Relaxed structures: NbP

Films of NbP with (110) faces were cut to different thicknesses. Each has the bulk's composition, and bare surfaces. The in-plane lattice was held at the bulk's, and all atoms relaxed.

The (110) surface of NbP (I41md), 10.6 Å film, relaxed in PBEsol (GPAW):
18
Lattice="6.111 0 0 -1.803 4.3342 0 0 0 22.3872" pbc="T T F"
P 3.97 0.381 6.461
Nb 2.198 2.19 6.681
P -0.101 2.501 7.538
Nb 4.285 4.327 7.755
Nb 1.242 4.331 8.829
P 3 2.549 8.885
P 0.86 0.343 10.04
Nb -0.887 2.16 9.986
P 3.916 0.358 11.194
Nb 2.139 2.161 11.194
P -0.052 2.536 12.347
Nb 0.005 0.015 12.401
P 3.022 2.498 13.502
Nb 1.243 4.329 13.558
Nb 5.188 2.156 14.632
P 0.801 0.332 14.849
Nb 2.201 2.182 15.706
P 3.971 0.38 15.926
